Relaxed structures: BaIn2Ga2

Hydrostatic pressure was applied to BaIn2Ga2. The atoms and the lattice relaxed at each pressure.

BaIn2Ga2 (I4/mmm), relaxed in LDA (VASP):
{"group": "I4/mmm", "cell": {"a": 4.679, "c": 11.035}, "sites": [["Ba", "2a", 0, 0, 0], ["Ga", "4e", 0, 0, 0.3876], ["In", "4d", 0, 0.5, 0.25]]}

BaIn2Ga2 (I4/mmm), relaxed in MS1 (VASP):
{"group": "I4/mmm", "cell": {"a": 4.804, "c": 11.294}, "sites": [["Ba", "2a", 0, 0, 0], ["Ga", "4e", 0, 0, 0.3869], ["In", "4d", 0, 0.5, 0.25]]}

BaIn2Ga2 (I4/mmm), relaxed in r2SCAN+SOC (our DFT code):
{"group": "I4/mmm", "cell": {"a": 4.786, "c": 11.294}, "sites": [["Ba", "2a", 0, 0, 0], ["Ga", "4e", 0, 0, 0.3874], ["In", "4d", 0, 0.5, 0.25]]}

BaIn2Ga2 (I4/mmm), relaxed in HSE06 (our DFT code):
{"group": "I4/mmm", "cell": {"a": 4.793, "c": 11.375}, "sites": [["Ba", "2a", 0, 0, 0], ["Ga", "4e", 0, 0, 0.3876], ["In", "4d", 0, 0.5, 0.25]]}

BaIn2Ga2 (I4/mmm), relaxed in HSEsol+SOC (our DFT code):
{"group": "I4/mmm", "cell": {"a": 4.72, "c": 11.213}, "sites": [["Ba", "2a", 0, 0, 0], ["Ga", "4e", 0, 0, 0.3876], ["In", "4d", 0, 0.5, 0.25]]}

BaIn2Ga2 (I4/mmm), relaxed in AM05 (SIESTA):
{"group": "I4/mmm", "cell": {"a": 4.757, "c": 11.258}, "sites": [["Ba", "2a", 0, 0, 0], ["Ga", "4e", 0, 0, 0.3874], ["In", "4d", 0, 0.5, 0.25]]}

BaIn2Ga2 (I4/mmm), at 2 GPa, relaxed in r2SCAN (our DFT code):
{"group": "I4/mmm", "cell": {"a": 4.724, "c": 11.167}, "sites": [["Ba", "2a", 0, 0, 0], ["Ga", "4e", 0, 0, 0.3877], ["In", "4d", 0, 0.5, 0.25]]}

BaIn2Ga2 (I4/mmm), at 2 GPa, relaxed in PBEsol (our DFT code):
{"group": "I4/mmm", "cell": {"a": 4.672, "c": 11.068}, "sites": [["Ba", "2a", 0, 0, 0], ["Ga", "4e", 0, 0, 0.388], ["In", "4d", 0, 0.5, 0.25]]}

BaIn2Ga2 (I4/mmm), at 2 GPa, relaxed in LDA (VASP):
{"group": "I4/mmm", "cell": {"a": 4.623, "c": 10.925}, "sites": [["Ba", "2a", 0, 0, 0], ["Ga", "4e", 0, 0, 0.3879], ["In", "4d", 0, 0.5, 0.25]]}

BaIn2Ga2 (I4/mmm), at 2 GPa, relaxed in MS1 (VASP):
{"group": "I4/mmm", "cell": {"a": 4.732, "c": 11.142}, "sites": [["Ba", "2a", 0, 0, 0], ["Ga", "4e", 0, 0, 0.3861], ["In", "4d", 0, 0.5, 0.25]]}

BaIn2Ga2 (I4/mmm), at 2 GPa, relaxed in r2SCAN+SOC (our DFT code):
{"group": "I4/mmm", "cell": {"a": 4.723, "c": 11.162}, "sites": [["Ba", "2a", 0, 0, 0], ["Ga", "4e", 0, 0, 0.3877], ["In", "4d", 0, 0.5, 0.25]]}

BaIn2Ga2 (I4/mmm), at 2 GPa, relaxed in HSE06 (our DFT code):
{"group": "I4/mmm", "cell": {"a": 4.72, "c": 11.25}, "sites": [["Ba", "2a", 0, 0, 0], ["Ga", "4e", 0, 0, 0.388], ["In", "4d", 0, 0.5, 0.25]]}

BaIn2Ga2 (I4/mmm), at 2 GPa, relaxed in HSEsol+SOC (our DFT code):
{"group": "I4/mmm", "cell": {"a": 4.656, "c": 11.105}, "sites": [["Ba", "2a", 0, 0, 0], ["Ga", "4e", 0, 0, 0.388], ["In", "4d", 0, 0.5, 0.25]]}

BaIn2Ga2 (I4/mmm), at 2 GPa, relaxed in AM05 (SIESTA):
{"group": "I4/mmm", "cell": {"a": 4.687, "c": 11.127}, "sites": [["Ba", "2a", 0, 0, 0], ["Ga", "4e", 0, 0, 0.3879], ["In", "4d", 0, 0.5, 0.25]]}

BaIn2Ga2 (I4/mmm), at 4 GPa, relaxed in r2SCAN (our DFT code):
{"group": "I4/mmm", "cell": {"a": 4.67, "c": 11.058}, "sites": [["Ba", "2a", 0, 0, 0], ["Ga", "4e", 0, 0, 0.3879], ["In", "4d", 0, 0.5, 0.25]]}

BaIn2Ga2 (I4/mmm), at 4 GPa, relaxed in PBEsol (our DFT code):
{"group": "I4/mmm", "cell": {"a": 4.619, "c": 10.962}, "sites": [["Ba", "2a", 0, 0, 0], ["Ga", "4e", 0, 0, 0.3882], ["In", "4d", 0, 0.5, 0.25]]}

BaIn2Ga2 (I4/mmm), at 4 GPa, relaxed in LDA (VASP):
{"group": "I4/mmm", "cell": {"a": 4.575, "c": 10.827}, "sites": [["Ba", "2a", 0, 0, 0], ["Ga", "4e", 0, 0, 0.3881], ["In", "4d", 0, 0.5, 0.25]]}

BaIn2Ga2 (I4/mmm), at 4 GPa, relaxed in MS1 (VASP):
{"group": "I4/mmm", "cell": {"a": 4.656, "c": 11.068}, "sites": [["Ba", "2a", 0, 0, 0], ["Ga", "4e", 0, 0, 0.3876], ["In", "4d", 0, 0.5, 0.25]]}

BaIn2Ga2 (I4/mmm), at 4 GPa, relaxed in r2SCAN+SOC (our DFT code):
{"group": "I4/mmm", "cell": {"a": 4.669, "c": 11.053}, "sites": [["Ba", "2a", 0, 0, 0], ["Ga", "4e", 0, 0, 0.3879], ["In", "4d", 0, 0.5, 0.25]]}

BaIn2Ga2 (I4/mmm), at 4 GPa, relaxed in HSE06 (our DFT code):
{"group": "I4/mmm", "cell": {"a": 4.66, "c": 11.145}, "sites": [["Ba", "2a", 0, 0, 0], ["Ga", "4e", 0, 0, 0.3883], ["In", "4d", 0, 0.5, 0.25]]}

BaIn2Ga2 (I4/mmm), at 4 GPa, relaxed in HSEsol+SOC (our DFT code):
{"group": "I4/mmm", "cell": {"a": 4.604, "c": 11.008}, "sites": [["Ba", "2a", 0, 0, 0], ["Ga", "4e", 0, 0, 0.3883], ["In", "4d", 0, 0.5, 0.25]]}

BaIn2Ga2 (I4/mmm), at 4 GPa, relaxed in AM05 (SIESTA):
{"group": "I4/mmm", "cell": {"a": 4.629, "c": 11.023}, "sites": [["Ba", "2a", 0, 0, 0], ["Ga", "4e", 0, 0, 0.3881], ["In", "4d", 0, 0.5, 0.25]]}

BaIn2Ga2 (I4/mmm), at 6 GPa, relaxed in r2SCAN (our DFT code):
{"group": "I4/mmm", "cell": {"a": 4.624, "c": 10.963}, "sites": [["Ba", "2a", 0, 0, 0], ["Ga", "4e", 0, 0, 0.3882], ["In", "4d", 0, 0.5, 0.25]]}

BaIn2Ga2 (I4/mmm), at 6 GPa, relaxed in PBEsol (our DFT code):
{"group": "I4/mmm", "cell": {"a": 4.574, "c": 10.872}, "sites": [["Ba", "2a", 0, 0, 0], ["Ga", "4e", 0, 0, 0.3884], ["In", "4d", 0, 0.5, 0.25]]}

BaIn2Ga2 (I4/mmm), at 6 GPa, relaxed in LDA (VASP):
{"group": "I4/mmm", "cell": {"a": 4.535, "c": 10.748}, "sites": [["Ba", "2a", 0, 0, 0], ["Ga", "4e", 0, 0, 0.3883], ["In", "4d", 0, 0.5, 0.25]]}

BaIn2Ga2 (I4/mmm), at 6 GPa, relaxed in MS1 (VASP):
{"group": "I4/mmm", "cell": {"a": 4.605, "c": 10.957}, "sites": [["Ba", "2a", 0, 0, 0], ["Ga", "4e", 0, 0, 0.3888], ["In", "4d", 0, 0.5, 0.25]]}

BaIn2Ga2 (I4/mmm), at 6 GPa, relaxed in r2SCAN+SOC (our DFT code):
{"group": "I4/mmm", "cell": {"a": 4.623, "c": 10.959}, "sites": [["Ba", "2a", 0, 0, 0], ["Ga", "4e", 0, 0, 0.3881], ["In", "4d", 0, 0.5, 0.25]]}

BaIn2Ga2 (I4/mmm), at 6 GPa, relaxed in HSE06 (our DFT code):
{"group": "I4/mmm", "cell": {"a": 4.61, "c": 11.054}, "sites": [["Ba", "2a", 0, 0, 0], ["Ga", "4e", 0, 0, 0.3886], ["In", "4d", 0, 0.5, 0.25]]}

BaIn2Ga2 (I4/mmm), at 6 GPa, relaxed in HSEsol+SOC (our DFT code):
{"group": "I4/mmm", "cell": {"a": 4.56, "c": 10.923}, "sites": [["Ba", "2a", 0, 0, 0], ["Ga", "4e", 0, 0, 0.3885], ["In", "4d", 0, 0.5, 0.25]]}

BaIn2Ga2 (I4/mmm), at 6 GPa, relaxed in AM05 (SIESTA):
{"group": "I4/mmm", "cell": {"a": 4.582, "c": 10.931}, "sites": [["Ba", "2a", 0, 0, 0], ["Ga", "4e", 0, 0, 0.3884], ["In", "4d", 0, 0.5, 0.25]]}
